YPtCd (I4mm)

The starting structure is that of YAg2 (I4/mmm), with Ag replaced by equal parts of Pt and Cd in one ordered arrangement.

How was it computed?
We optimised the atoms and lattice with plane-wave PBEsol in VASP, keeping the symmetry. For comparison we relaxed it with the machine-learned potential PET-OMat-S.

Computing times, on virtual CPUs of a shared server
Method | k-points | One run
PBEsol (VASP) | 10×10×10 | 52 s on 1 CPU
PET-OMat-S | n/a | under 1 s on 1 CPU
One run is the wall time to compute the 3-atom cell from scratch, at fixed geometry with those k-points, plus any analysis of its bands, orbitals and charges, which differs between methods.

The density of states is a broadened average over interpolated bands, and can be 20% or more from the value at the Fermi level itself. The Fermi velocity is from interpolated bands, which at times puts it 10 to 20% too low.

Where are the atoms?
data_YPtCd
_symmetry_space_group_name_H-M 'I4mm'
_symmetry_Int_Tables_number 107
_cell_length_a 3.653
_cell_length_b 3.653
_cell_length_c 9.177
_cell_angle_alpha 90
_cell_angle_beta 90
_cell_angle_gamma 90
loop_
_atom_site_label
_atom_site_fract_x
_atom_site_fract_y
_atom_site_fract_z
Y1 0 0 0.0115
Cd1 0 0 0.3271
Pt1 0 0 0.6613

What does the calculation predict?
Property | Method and value
Formation energy (eV/atom) | PBEsol gives −0.744, PET-OMat-S gives −0.761
Volume per atom (Å³) | PBEsol gives 20.41, PET-OMat-S gives 21.49
Bulk modulus (GPa) | PBEsol gives 102, PET-OMat-S gives 84
Density of states at E_F (states/eV per atom) | PBEsol gives 0.38
Shear modulus (GPa) | PBEsol gives 34, PET-OMat-S gives 30
Debye temperature from elasticity (K) | PBEsol gives 217, PET-OMat-S gives 205
Highest phonon at Γ (cm⁻¹) | PBEsol gives 206, PET-OMat-S gives 195
Mean Fermi velocity (10⁵ m/s) | PBEsol gives 5.7

It has no band gap in PBEsol.

What is known of its stability?
At 0 K, PBEsol finds no imaginary vibration at the zone centre.